Relaxed structures: Ag

Films of Ag with (110) faces were cut to different thicknesses. Each has the bulk's composition, and bare surfaces. The in-plane lattice was held at the bulk's, and all atoms relaxed.

The (110) surface of Ag (Fm-3m), 4.4 Å film, relaxed in PBE (Quantum ESPRESSO):
3
Lattice="2.934 0 0 0 4.1493 0 0 0 15.9316" pbc="T T F"
Ag 1.467 2.075 6.55
Ag 0 0 7.966
Ag 1.467 2.075 9.381

The (110) surface of Ag (Fm-3m), 8.8 Å film, relaxed in PBE (Quantum ESPRESSO):
6
Lattice="2.934 0 0 0 4.1493 0 0 0 20.3291" pbc="T T F"
Ag 1.467 2.075 6.583
Ag 0 0 7.914
Ag 1.467 2.075 9.456
Ag 0 0 10.873
Ag 1.467 2.075 12.415
Ag 0 0 13.746

The (110) surface of Ag (Fm-3m), 13.2 Å film, relaxed in PBE (Quantum ESPRESSO):
9
Lattice="2.934 0 0 0 4.1493 0 0 0 24.7265" pbc="T T F"
Ag 1.467 2.075 6.586
Ag 0 0 7.927
Ag 1.467 2.075 9.443
Ag 0 0 10.895
Ag 1.467 2.075 12.363
Ag 0 0 13.831
Ag 1.467 2.075 15.283
Ag 0 0 16.799
Ag 1.467 2.075 18.141

The (110) surface of Ag (Fm-3m), 17.6 Å film, relaxed in PBE (Quantum ESPRESSO):
12
Lattice="2.934 0 0 0 4.1493 0 0 0 29.124" pbc="T T F"
Ag 1.467 2.075 6.575
Ag 0 0 7.92
Ag 1.467 2.075 9.444
Ag 0 0 10.888
Ag 1.467 2.075 12.365
Ag 0 0 13.823
Ag 1.467 2.075 15.301
Ag 0 0 16.759
Ag 1.467 2.075 18.236
Ag 0 0 19.68
Ag 1.467 2.075 21.204
Ag 0 0 22.549
